NaCrWS4 (P2/m)

NaCrWS4 was modelled from AgCrWS4 (P2/m; itself made from KCr2S4 by substitution) by replacing Ag by Na.

We optimised the atoms and lattice with plane-wave PBE in VASP, keeping the symmetry. For comparison we relaxed it with the machine-learned potential MACE-MPA-0.

Computing times, on virtual CPUs of a shared server
Method | k-points | One run
PBE (VASP) | 8×12×5 | 3 min on 12 CPUs
MACE-MPA-0 | n/a | under 1 s on 1 CPU
One run is the wall time to compute the 7-atom cell from scratch, at fixed geometry with those k-points, plus any analysis of its bands, orbitals and charges, which differs between methods.

The cell's proportions changed by 49% as it relaxed. A machine-learned potential finds that this structure, once disturbed, distorts and gains at least 86 meV per atom. The density of states is a broadened average over interpolated bands, and can be 20% or more from the value at the Fermi level itself. The formation energy's elemental references include the S8 molecule. The spins were started parallel, and another order may lie lower.

Property | PBE | MACE-MPA-0
Formation energy (eV/atom) | −0.706 | −0.699
Spin moment per atom (μB) | 0.24 | n/a
Volume per atom (Å³) | 19.99 | 20.20
Bulk modulus (GPa) | n/a | 45
Density of states at E_F (states/eV per atom) | 0.28 | n/a

It has no band gap in PBE, and the states at the Fermi level are mainly W d and S p.

At 0 K, MACE-MPA-0 finds it unstable, with imaginary vibration at the zone centre (down to 107i cm⁻¹).

The crystal is monoclinic (P2/m). Its primitive cell in JSON:
{"lattice_angstrom": [[5.0307, 0.0, 2.7782], [0.0, 3.3873, 0.0], [3.1664, 0.0, 9.9596]], "species": ["S", "S", "S", "S", "Cr", "Na", "W"], "fractional": [[0.4188, 0.0, 0.3034], [0.9408, 0.5, 0.2958], [0.0592, 0.5, 0.7042], [0.5812, 0.0, 0.6966], [0.0, 0.5, 0.5], [0.5, 0.0, 0.0], [0.5, 0.0, 0.5]]}